Relaxed structures: TiTaSiGe

The amount of Al in TiTaSiGe was varied, by putting it in place of one Ge atom in cells of 32 and 16 atoms. In each cell the atoms and the lattice relaxed.

Al substituting for Ge in TiTaSiGe (Pmm2), 12.5% Al, relaxed in PBE (VASP):
{"group": "Imm2", "cell": {"a": 8.468, "b": 11.828, "c": 10.28}, "sites": [["Al", "2b", 0, 0.5, 0.4299], ["Ge", "2a", 0, 0, 0.426], ["Ge", "2a", 0, 0, 0.9242], ["Ge", "2b", 0, 0.5, 0.9284], ["Ge", "4d", 0, 0.2524, 0.9266], ["Ge", "4d", 0, 0.2573, 0.4293], ["Si", "4d", 0, 0.125, 0.1901], ["Si", "4d", 0, 0.1263, 0.685], ["Si", "4d", 0, 0.3753, 0.6795], ["Si", "4d", 0, 0.3789, 0.1867], ["Ta", "8e", 0.2446, 0.1244, 0.0218], ["Ta", "8e", 0.249, 0.1252, 0.5205], ["Ti", "4c", 0.2475, 0, 0.7634], ["Ti", "4c", 0.2481, 0.5, 0.7644], ["Ti", "8e", 0.2497, 0.2508, 0.2652]]}

Al substituting for Ge in TiTaSiGe (Pmm2), 25% Al, relaxed in PBE (VASP):
{"group": "Fmm2", "cell": {"a": 8.517, "b": 11.801, "c": 10.243}, "sites": [["Al", "4a", 0, 0, 0.0658], ["Ge", "4a", 0, 0, 0.5796], ["Ge", "8c", 0, 0.2415, 0.0711], ["Si", "8c", 0, 0.1192, 0.3078], ["Si", "8c", 0, 0.128, 0.8227], ["Ta", "16e", 0.2422, 0.1247, 0.479], ["Ti", "8b", 0.25, 0.25, 0.2341], ["Ti", "8d", 0.246, 0, 0.7367]]}
